Monoclinic LaVTe4 from first principles

This crystal was built from LaVSe4 (P2/m; itself made from HfSe2 by substitution) by replacing Se by Te.

The geometry is from PBE+D3(BJ) (VASP, 500 eV cutoff) under symmetry constraints. Single-point runs followed with the hybrid HSE06 (our DFT code) and r2SCAN+D3(BJ)-ATM (our DFT code).

Computing times, on virtual CPUs of a shared Intel Xeon (Granite Rapids) server
Method | k-points | One run
PBE+D3(BJ) (VASP) | 8×10×6 | not given
r2SCAN+D3(BJ)-ATM (our DFT code) | 8×10×6 | 2.6 min on 6 CPUs
HSE06 (our DFT code) | 5×6×3 | 7 min on 8 CPUs
One run is the wall time to compute the 6-atom cell from scratch, at fixed geometry with those k-points, plus any analysis of its bands, orbitals and charges, which differs between methods.

A machine-learned potential finds that this structure, once disturbed, distorts and gains at least 70 meV per atom. The density of states is a broadened average over interpolated bands, and can be 20% or more from the value at the Fermi level itself. The spins were started parallel, and another order may lie lower.

The crystal is monoclinic (P2/m). Its primitive cell in extended XYZ format, in Å:
6
Lattice="5.6812 0 -0.548 0 4.1472 0 -0.5641 0 7.832" pbc="T T T"
V -0.282 2.074 3.916
Te 1.171 2.074 6.162
Te 3.876 0 4.304
Te 1.241 0 2.98
Te 3.946 2.074 1.122
La 0 0 0

Formation energy (eV/atom): PBE+D3(BJ) gives −0.581
Spin moment per atom (μB): PBE+D3(BJ) gives 0.24, HSE06 gives 0.30, r2SCAN+D3(BJ)-ATM gives 0.29
Volume per atom (Å³): PBE+D3(BJ) gives 30.54
Density of states at E_F (states/eV per atom): PBE+D3(BJ) gives 0.77, r2SCAN+D3(BJ)-ATM gives 0.66

It has no band gap in PBE+D3(BJ), and the states at the Fermi level are mainly V d and Te p.